Relaxed structures: GeSb2SeTe3

In GeSb2SeTe3, one Se atom in 4 (3-fold site) was replaced by P or I. All runs used one cell of 28 atoms, in which the atoms and the lattice relaxed.

GeSb2SeTe3 (Pm), relaxed in LDA (CP2K):
{"group": "Pm", "cell": {"a": 7.181, "b": 4.173, "c": 13.512, "beta": 100.6}, "sites": [["Ge", "1a", 0.5554, 0, 0.7062], ["Ge", "1b", 0.0804, 0.5, 0.7054], ["Sb", "1a", 0.0067, 0, 0.9979], ["Sb", "1a", 0.4167, 0, 0.275], ["Sb", "1b", 0.4929, 0.5, 0.994], ["Sb", "1b", 0.9385, 0.5, 0.2877], ["Se", "1b", 0.21, 0.5, 0.133], ["Se", "1b", 0.3689, 0.5, 0.614], ["Te", "1a", 0.1484, 0, 0.4181], ["Te", "1a", 0.2846, 0, 0.8596], ["Te", "1a", 0.7148, 0, 0.1369], ["Te", "1a", 0.8646, 0, 0.6017], ["Te", "1b", 0.6299, 0.5, 0.4052], ["Te", "1b", 0.7881, 0.5, 0.8653]]}

P substituting for Se (3-fold site) in GeSb2SeTe3 (Pm), 1 in 4, relaxed in r2SCAN+rVV10 (VASP):
28
Lattice="-7.1988 4.1449 0.0279 -7.1988 -4.1449 0.0279 4.7482 0 13.6671" pbc="T T T"
Se -5.995 2.072 1.845
Se -6.011 -2.072 1.869
Te -9.58 0.014 1.92
Te -2.381 -0.014 1.892
Sb -12.064 0.009 3.779
Sb -4.865 -0.009 3.752
Sb -8.344 -2.072 3.935
Sb -8.345 2.072 4.035
Te -3.653 -2.072 5.534
Te -3.642 2.072 5.49
Te -7.137 -0.022 5.718
Te 0.062 0.022 5.69
Te -9.643 0.004 8.33
Te -2.444 -0.004 8.302
P -6.062 -2.072 8.434
Se -6.078 2.072 8.473
Ge -5.001 -0.149 9.623
Ge 2.198 0.149 9.595
Ge -1.016 2.072 9.579
Ge -1.14 -2.072 9.665
Te -7.258 -0.018 11.83
Te -0.059 0.018 11.802
Te -3.673 -2.072 11.904
Te -3.657 2.072 11.901
Sb 1.113 -2.072 13.575
Sb -2.414 0.014 13.645
Sb -9.613 -0.014 13.673
Sb 1.107 2.072 13.664

P substituting for Se (3-fold site) in GeSb2SeTe3 (Pm), 1 in 4, relaxed in rev-vdW-DF2 (VASP):
28
Lattice="-7.227 4.1809 0.0297 -7.227 -4.1809 0.0297 4.7628 0 13.5175" pbc="T T T"
Sb -3.654 2.09 0.015
Se -6.026 2.09 1.835
Se -6.035 -2.09 1.851
Te -9.615 0.016 1.924
Te -2.388 -0.016 1.894
Sb -12.12 0.012 3.789
Sb -4.893 -0.012 3.76
Sb -8.376 -2.09 3.958
Sb -8.377 2.09 4.053
Te -3.671 2.09 5.512
Te -3.683 -2.09 5.559
Te 0.065 0.026 5.722
Te -7.162 -0.026 5.752
Te -2.459 -0.004 8.138
Te -9.686 0.004 8.167
P -6.087 -2.09 8.257
Se -6.092 2.09 8.304
Ge 2.212 0.15 9.442
Ge -1.026 2.09 9.449
Ge -1.15 -2.09 9.541
Ge -5.015 -0.15 9.472
Te -0.055 0.019 11.644
Te -3.693 -2.09 11.727
Te -7.282 -0.019 11.674
Te -3.678 2.09 11.718
Sb 1.114 -2.09 13.445
Sb -9.654 -0.018 13.512
Sb -2.427 0.018 13.483

P substituting for Se (3-fold site) in GeSb2SeTe3 (Pm), 1 in 4, relaxed in LDA (CP2K):
28
Lattice="-7.1349 4.1278 0.0277 -7.1349 -4.1278 0.0277 4.7049 0 13.2332" pbc="T T T"
Se -5.959 -2.064 1.81
Se -5.948 2.064 1.793
Te -9.491 0.016 1.881
Te -2.356 -0.016 1.853
Sb -11.966 0.012 3.713
Sb -4.831 -0.012 3.685
Sb -8.265 -2.064 3.89
Sb -8.267 2.064 3.982
Te -3.627 2.064 5.423
Te -3.638 -2.064 5.467
Te 0.069 0.027 5.636
Te -7.066 -0.027 5.663
Te -9.562 0.003 7.994
Te -2.427 -0.003 7.967
P -6.011 -2.064 8.082
Se -6.013 2.064 8.129
Ge 2.18 0.148 9.245
Ge -1.129 -2.064 9.349
Ge -4.955 -0.148 9.273
Ge -1.012 2.064 9.26
Te -3.643 -2.064 11.439
Te -7.185 -0.017 11.394
Te -0.05 0.017 11.367
Te -3.629 2.064 11.433
Sb -9.528 -0.019 13.209
Sb -2.393 0.019 13.181
Sb -6.03 2.064 13.179
Sb 1.099 2.064 13.238

I substituting for Se (3-fold site) in GeSb2SeTe3 (Pm), 1 in 4, relaxed in r2SCAN+rVV10 (VASP):
28
Lattice="-7.2961 4.2743 0.0222 -7.2961 -4.2743 0.0222 4.8236 0 13.7435" pbc="T T T"
Sb -7.204 -4.222 0.048
Sb -7.204 -0.053 0.048
Se -6.08 -2.137 1.77
Te -9.727 -0.019 1.833
Te -2.431 0.019 1.81
Se -6.083 2.137 1.792
Sb -12.237 -0.013 3.71
Sb -4.941 0.013 3.688
Sb -8.476 2.137 3.761
Sb -8.505 -2.137 3.859
Te -3.7 -2.137 5.329
Te -3.713 2.137 5.389
Te -7.298 0.044 5.512
Te -0.002 -0.044 5.49
Te -2.483 0.027 8.448
I -6.116 -2.137 8.511
Te -9.779 -0.027 8.47
Se -6.047 2.137 8.67
Ge -1.208 -2.137 9.853
Ge 2.453 -0.268 9.939
Ge -1.405 2.137 9.898
Ge -4.843 0.268 9.961
Te -7.338 0.007 11.933
Te -0.042 -0.007 11.911
Te -3.634 -2.137 12.035
Te -3.662 2.137 12.002
Sb 1.114 -2.137 13.683
Sb 1.13 2.137 13.656

I substituting for Se (3-fold site) in GeSb2SeTe3 (Pm), 1 in 4, relaxed in rev-vdW-DF2 (VASP):
28
Lattice="-7.3335 4.3033 0.029 -7.3335 -4.3033 0.029 4.8348 0 13.562" pbc="T T T"
Sb -7.245 -4.255 0.061
Sb -7.245 -0.048 0.061
Se -6.116 -2.152 1.796
Te -9.779 -0.025 1.839
Te -2.445 0.025 1.81
Se -6.116 2.152 1.788
Sb -12.299 -0.016 3.744
Sb -4.965 0.016 3.715
Sb -8.516 2.152 3.757
Sb -8.542 -2.152 3.902
Te -3.704 -2.152 5.359
Te -3.741 2.152 5.442
Te -0.002 -0.055 5.516
Te -7.336 0.055 5.545
Te -2.504 0.024 8.233
I -6.143 -2.152 8.338
Te -9.838 -0.024 8.262
Se -6.099 2.152 8.458
Ge -1.215 -2.152 9.65
Ge -1.431 2.152 9.728
Ge 2.452 -0.252 9.754
Ge -4.882 0.252 9.783
Te -7.394 0.014 11.745
Te -0.06 -0.014 11.716
Te -3.67 -2.152 11.832
Te -3.693 2.152 11.837
Sb 1.091 -2.152 13.531
Sb 1.122 2.152 13.45

I substituting for Se (3-fold site) in GeSb2SeTe3 (Pm), 1 in 4, relaxed in LDA (CP2K):
28
Lattice="-7.2403 4.2478 0.0268 -7.2403 -4.2478 0.0268 4.7765 0 13.2289" pbc="T T T"
Sb -7.155 -4.2 0.045
Sb -7.155 -0.048 0.045
Se -6.031 2.124 1.748
Se -6.036 -2.124 1.766
Te -9.656 -0.026 1.794
Te -2.415 0.026 1.767
Sb -4.9 0.018 3.641
Sb -12.14 -0.018 3.668
Sb -8.405 2.124 3.678
Sb -8.428 -2.124 3.815
Te -3.65 -2.124 5.275
Te -0.002 -0.058 5.422
Te -7.242 0.058 5.448
Te -3.689 2.124 5.358
Te -9.708 -0.025 8.044
Te -2.468 0.025 8.017
I -6.061 -2.124 8.103
Se -6.021 2.124 8.231
Ge -1.19 -2.124 9.41
Ge 2.412 -0.245 9.51
Ge -4.828 0.245 9.537
Ge -1.414 2.124 9.507
Te -7.296 0.013 11.412
Te -0.056 -0.013 11.385
Te -3.62 -2.124 11.492
Te -3.643 2.124 11.508
Sb -6.131 -2.124 13.131
Sb 1.07 -2.124 13.197
